Relaxed structures: Na6MnTe4

The amount of Sb in Na6MnTe4 was varied, by putting it in place of one Te atom (7-fold site) in cells of 44 and 22 atoms. In each cell the atoms and the lattice relaxed.

Na6MnTe4 (P63mc), spin-polarized, relaxed in PBEsol (GPAW):
{"group": "P6_3mc", "cell": {"a": 9.977, "c": 7.578}, "sites": [["Mn", "2b", "1/3", "2/3", 0.2501], ["Na", "6c", 0.0509, 0.5255, 0.8699], ["Na", "6c", 0.1499, 0.2998, 0.5466], ["Te", "2b", "1/3", "2/3", 0.6052], ["Te", "6c", 0.186, 0.3721, 0.1406]]}

Na6MnTe4 (P63mc), spin-polarized, relaxed in LDA (Quantum ESPRESSO):
{"group": "P6_3mc", "cell": {"a": 9.819, "c": 7.434}, "sites": [["Mn", "2b", "1/3", "2/3", 0.2505], ["Na", "6c", 0.0489, 0.5245, 0.87], ["Na", "6c", 0.1501, 0.3002, 0.5468], ["Te", "2b", "1/3", "2/3", 0.6081], ["Te", "6c", 0.1856, 0.3711, 0.1393]]}

Na6MnTe4 (P63mc), spin-polarized, relaxed in WC (SIESTA):
{"group": "P6_3mc", "cell": {"a": 10.055, "c": 7.491}, "sites": [["Mn", "2b", "1/3", "2/3", 0.2448], ["Na", "6c", 0.0469, 0.5234, 0.8703], ["Na", "6c", 0.1504, 0.3008, 0.5505], ["Te", "2b", "1/3", "2/3", 0.6067], ["Te", "6c", 0.1856, 0.3713, 0.1376]]}

Sb substituting for Te (7-fold site) in Na6MnTe4 (P63mc), 6.25% Sb, spin-polarized, relaxed in PBEsol (GPAW):
{"group": "P3m1", "cell": {"a": 10.017, "c": 14.952}, "sites": [["Mn", "1a", 0, 0, 0.3734], ["Mn", "1a", 0, 0, 0.8688], ["Mn", "1c", "2/3", "1/3", 0.123], ["Mn", "1c", "2/3", "1/3", 0.6261], ["Na", "3d", 0.0298, 0.5149, 0.7796], ["Na", "3d", 0.032, 0.516, 0.2737], ["Na", "3d", 0.1825, 0.3651, 0.0285], ["Na", "3d", 0.1834, 0.3667, 0.5241], ["Na", "3d", 0.283, 0.1415, 0.1799], ["Na", "3d", 0.2868, 0.1434, 0.684], ["Na", "3d", 0.3741, 0.1871, 0.9383], ["Na", "3d", 0.3826, 0.1913, 0.4339], ["Sb", "1a", 0, 0, 0.0423], ["Te", "1a", 0, 0, 0.553], ["Te", "1c", "2/3", "1/3", 0.303], ["Te", "1c", "2/3", "1/3", 0.8058], ["Te", "3d", 0.1462, 0.2923, 0.8196], ["Te", "3d", 0.1467, 0.2935, 0.3177], ["Te", "3d", 0.5195, 0.0389, 0.5715], ["Te", "3d", 0.5197, 0.0393, 0.0687]]}

Sb substituting for Te (7-fold site) in Na6MnTe4 (P63mc), 6.25% Sb, spin-polarized, relaxed in WC (SIESTA):
{"group": "P3m1", "cell": {"a": 10.106, "c": 14.743}, "sites": [["Mn", "1a", 0, 0, 0.3699], ["Mn", "1a", 0, 0, 0.8664], ["Mn", "1c", "2/3", "1/3", 0.1191], ["Mn", "1c", "2/3", "1/3", 0.6225], ["Na", "3d", 0.0292, 0.5146, 0.7828], ["Na", "3d", 0.0309, 0.5155, 0.2762], ["Na", "3d", 0.1813, 0.3625, 0.0317], ["Na", "3d", 0.1826, 0.3653, 0.5271], ["Na", "3d", 0.2874, 0.1437, 0.1799], ["Na", "3d", 0.2913, 0.1457, 0.684], ["Na", "3d", 0.3719, 0.186, 0.9378], ["Na", "3d", 0.3789, 0.1894, 0.4336], ["Sb", "1a", 0, 0, 0.0442], ["Te", "1a", 0, 0, 0.5533], ["Te", "1c", "2/3", "1/3", 0.303], ["Te", "1c", "2/3", "1/3", 0.8061], ["Te", "3d", 0.1463, 0.2926, 0.8178], ["Te", "3d", 0.1471, 0.2943, 0.3159], ["Te", "3d", 0.5191, 0.0381, 0.5697], ["Te", "3d", 0.5192, 0.0383, 0.0665]]}

Sb substituting for Te (7-fold site) in Na6MnTe4 (P63mc), 12.5% Sb, spin-polarized, relaxed in PBEsol (GPAW):
{"group": "P3m1", "cell": {"a": 10.06, "c": 7.361}, "sites": [["Mn", "1b", "1/3", "2/3", 0.7307], ["Mn", "1c", "2/3", "1/3", 0.2481], ["Na", "3d", 0.0464, 0.5232, 0.3582], ["Na", "3d", 0.1509, 0.3019, 0.0595], ["Na", "3d", 0.3054, 0.1527, 0.5602], ["Na", "3d", 0.5196, 0.0392, 0.8743], ["Sb", "1b", "1/3", "2/3", 0.0835], ["Te", "1c", "2/3", "1/3", 0.6132], ["Te", "3d", 0.1874, 0.3748, 0.6341], ["Te", "3d", 0.3729, 0.1864, 0.1398]]}

Sb substituting for Te (7-fold site) in Na6MnTe4 (P63mc), 12.5% Sb, spin-polarized, relaxed in LDA (Quantum ESPRESSO):
{"group": "P3m1", "cell": {"a": 9.904, "c": 7.205}, "sites": [["Mn", "1b", "1/3", "2/3", 0.7315], ["Mn", "1c", "2/3", "1/3", 0.2477], ["Na", "3d", 0.0447, 0.5223, 0.3584], ["Na", "3d", 0.1509, 0.3019, 0.0606], ["Na", "3d", 0.3055, 0.1527, 0.5617], ["Na", "3d", 0.5183, 0.0366, 0.8736], ["Sb", "1b", "1/3", "2/3", 0.086], ["Te", "1c", "2/3", "1/3", 0.616], ["Te", "3d", 0.1868, 0.3736, 0.6322], ["Te", "3d", 0.3721, 0.1861, 0.1377]]}

Sb substituting for Te (7-fold site) in Na6MnTe4 (P63mc), 12.5% Sb, spin-polarized, relaxed in WC (SIESTA):
{"group": "P3m1", "cell": {"a": 10.204, "c": 7.109}, "sites": [["Mn", "1b", "1/3", "2/3", 0.717], ["Mn", "1c", "2/3", "1/3", 0.2313], ["Na", "3d", 0.0364, 0.5182, 0.3572], ["Na", "3d", 0.1527, 0.3053, 0.0764], ["Na", "3d", 0.3062, 0.1531, 0.5761], ["Na", "3d", 0.5158, 0.0315, 0.8706], ["Sb", "1b", "1/3", "2/3", 0.0877], ["Te", "1c", "2/3", "1/3", 0.612], ["Te", "3d", 0.1872, 0.3745, 0.6252], ["Te", "3d", 0.3718, 0.1859, 0.1296]]}
